Relaxed structures: Pb7S5Se2

Hydrostatic pressure was applied to Pb7S5Se2. The atoms and the lattice relaxed at each pressure.

Pb7S5Se2 (R-3m), relaxed in PBEsol (VASP):
{"group": "R-3m", "cell": {"a": 4.213, "c": 72.237}, "sites": [["Pb", "3a", 0, 0, 0], ["Pb", "6c", 0, 0, 0.1433], ["Pb", "6c", 0, 0, 0.2831], ["Pb", "6c", 0, 0, 0.4301], ["S", "3b", 0, 0, 0.5], ["S", "6c", 0, 0, 0.0734], ["S", "6c", 0, 0, 0.2133], ["Se", "6c", 0, 0, 0.3584]]}

Pb7S5Se2 (R-3m), at 2 GPa, relaxed in r2SCAN (VASP):
{"group": "R-3m", "cell": {"a": 4.219, "c": 72.329}, "sites": [["Pb", "3a", 0, 0, 0], ["Pb", "6c", 0, 0, 0.1433], ["Pb", "6c", 0, 0, 0.2832], ["Pb", "6c", 0, 0, 0.43], ["S", "3b", 0, 0, 0.5], ["S", "6c", 0, 0, 0.0734], ["S", "6c", 0, 0, 0.2133], ["Se", "6c", 0, 0, 0.3584]]}

Pb7S5Se2 (R-3m), at 2 GPa, relaxed in PBEsol (VASP):
{"group": "R-3m", "cell": {"a": 4.169, "c": 71.446}, "sites": [["Pb", "3a", 0, 0, 0], ["Pb", "6c", 0, 0, 0.1434], ["Pb", "6c", 0, 0, 0.2831], ["Pb", "6c", 0, 0, 0.4301], ["S", "3b", 0, 0, 0.5], ["S", "6c", 0, 0, 0.0734], ["S", "6c", 0, 0, 0.2133], ["Se", "6c", 0, 0, 0.3584]]}

Pb7S5Se2 (R-3m), at 4 GPa, relaxed in r2SCAN (VASP):
{"group": "R-3m", "cell": {"a": 4.178, "c": 71.603}, "sites": [["Pb", "3a", 0, 0, 0], ["Pb", "6c", 0, 0, 0.1433], ["Pb", "6c", 0, 0, 0.2832], ["Pb", "6c", 0, 0, 0.4301], ["S", "3b", 0, 0, 0.5], ["S", "6c", 0, 0, 0.0734], ["S", "6c", 0, 0, 0.2133], ["Se", "6c", 0, 0, 0.3584]]}

Pb7S5Se2 (R-3m), at 4 GPa, relaxed in PBEsol (VASP):
{"group": "R-3m", "cell": {"a": 4.13, "c": 70.764}, "sites": [["Pb", "3a", 0, 0, 0], ["Pb", "6c", 0, 0, 0.1434], ["Pb", "6c", 0, 0, 0.2831], ["Pb", "6c", 0, 0, 0.4301], ["S", "3b", 0, 0, 0.5], ["S", "6c", 0, 0, 0.0735], ["S", "6c", 0, 0, 0.2133], ["Se", "6c", 0, 0, 0.3584]]}

Pb7S5Se2 (R-3m), at 6 GPa, relaxed in r2SCAN (VASP):
{"group": "R-3m", "cell": {"a": 4.142, "c": 70.974}, "sites": [["Pb", "3a", 0, 0, 0], ["Pb", "6c", 0, 0, 0.1434], ["Pb", "6c", 0, 0, 0.2831], ["Pb", "6c", 0, 0, 0.4301], ["S", "3b", 0, 0, 0.5], ["S", "6c", 0, 0, 0.0734], ["S", "6c", 0, 0, 0.2133], ["Se", "6c", 0, 0, 0.3584]]}

Pb7S5Se2 (R-3m), at 6 GPa, relaxed in PBEsol (VASP):
{"group": "R-3m", "cell": {"a": 4.095, "c": 70.152}, "sites": [["Pb", "3a", 0, 0, 0], ["Pb", "6c", 0, 0, 0.1434], ["Pb", "6c", 0, 0, 0.283], ["Pb", "6c", 0, 0, 0.4301], ["S", "3b", 0, 0, 0.5], ["S", "6c", 0, 0, 0.0735], ["S", "6c", 0, 0, 0.2133], ["Se", "6c", 0, 0, 0.3585]]}
